Relaxed structures: TaN

In TaN, one N atom in 18 was replaced by B, C or O. All runs used one cell of 36 atoms, in which the atoms and the lattice relaxed.

B substituting for N in TaN (P-62m), 1 in 18, relaxed in PBEsol (VASP):
36
Lattice="2.5917 4.5208 -5.8029 2.5917 -4.5208 -5.8029 -5.1838 0 -5.8031" pbc="T T T"
N -1.022 -1.76 -14.523
Ta 0.012 0 -14.522
N 2.053 0 -14.492
N -1.022 1.76 -14.523
N -1.018 -1.741 -11.606
Ta 0.007 0 -11.607
N 2.047 0 -11.606
Ta 5.135 0 -11.606
N -1.018 1.741 -11.606
Ta 0.002 -2.989 -10.159
Ta -2.595 -1.499 -10.158
Ta 2.598 -1.5 -10.155
Ta -2.595 1.499 -10.158
Ta 2.598 1.5 -10.155
Ta 0.002 2.989 -10.159
N 1.592 -2.742 -8.695
N -1.02 -1.769 -8.698
N -3.141 0 -8.723
Ta -0.011 0 -8.699
N 2.027 0 -8.7
N -1.02 1.769 -8.698
N 1.592 2.742 -8.695
Ta 0.013 -3.017 -7.254
Ta -2.597 -1.532 -7.251
Ta 2.589 -1.496 -7.252
Ta -2.597 1.532 -7.251
Ta 2.589 1.496 -7.252
Ta 0.013 3.017 -7.254
N 1.574 -2.723 -5.803
N -1.011 -1.812 -5.803
B -3.112 0 -5.803
Ta -0.061 0 -5.8
N 1.999 0 -5.803
N -1.011 1.812 -5.803
N 1.574 2.723 -5.803
Ta 0.007 0 -2.89

C substituting for N in TaN (P-62m), 1 in 18, relaxed in PBEsol (VASP):
36
Lattice="2.5907 4.5027 -5.7974 2.5907 -4.5027 -5.7974 -5.1818 0 -5.7975" pbc="T T T"
N -1.021 -1.764 -14.498
Ta 0.003 0 -14.497
N 2.041 0 -14.487
N -1.021 1.764 -14.498
N -1.019 -1.752 -11.594
Ta 0.006 0 -11.596
N 2.045 0 -11.595
Ta 5.169 0 -11.596
N -1.019 1.752 -11.594
Ta -0.003 -3.001 -10.153
Ta -0.003 3.001 -10.153
Ta -2.592 -1.499 -10.145
Ta 2.594 -1.498 -10.145
Ta -2.592 1.499 -10.145
Ta 2.594 1.498 -10.145
N 1.578 -2.732 -8.694
N -1.02 -1.767 -8.693
N -3.144 0 -8.704
Ta -0.005 0 -8.694
N 2.033 0 -8.694
N -1.02 1.767 -8.693
N 1.578 2.732 -8.694
Ta 0.006 -3.002 -7.248
Ta -2.596 -1.501 -7.239
Ta 2.589 -1.497 -7.246
Ta -2.596 1.501 -7.239
Ta 2.589 1.497 -7.246
Ta 0.006 3.002 -7.248
N 1.575 -2.722 -5.797
N -1.011 -1.787 -5.798
C -3.13 0 -5.797
Ta -0.024 0 -5.797
N 2.021 0 -5.797
N -1.011 1.787 -5.798
N 1.575 2.722 -5.797
Ta 0 0 -2.898

O substituting for N in TaN (P-62m), 1 in 18, relaxed in PBEsol (VASP):
36
Lattice="2.5953 4.4814 -5.8071 2.5953 -4.4814 -5.8071 -5.1904 0 -5.807" pbc="T T T"
N -1.019 -1.762 -14.523
Ta 0.004 0 -14.523
N 2.048 0 -14.524
N -1.019 1.762 -14.523
N -1.018 -1.782 -11.615
Ta -0.008 0 -11.614
N 2.031 0 -11.612
Ta 5.167 0 -11.614
N -1.018 1.782 -11.615
Ta -2.594 -1.495 -10.167
Ta 2.592 -1.495 -10.163
Ta -2.594 1.495 -10.167
Ta 2.592 1.495 -10.163
Ta 0.015 -2.964 -10.139
Ta 0.015 2.964 -10.139
N 1.576 -2.715 -8.704
N -1.019 -1.767 -8.712
N -3.145 0 -8.706
Ta 0.002 0 -8.709
N 2.044 0 -8.709
N -1.019 1.767 -8.712
N 1.576 2.715 -8.704
Ta -0.004 -2.989 -7.254
Ta -2.584 -1.519 -7.283
Ta 2.599 -1.496 -7.259
Ta -2.584 1.519 -7.283
Ta 2.599 1.496 -7.259
Ta -0.004 2.989 -7.254
N 1.565 -2.723 -5.807
N -1.036 -1.751 -5.807
O -3.159 0 -5.807
Ta 0.011 0 -5.807
N 2.051 0 -5.809
N -1.036 1.751 -5.807
N 1.565 2.723 -5.807
Ta 0.003 0 -2.898
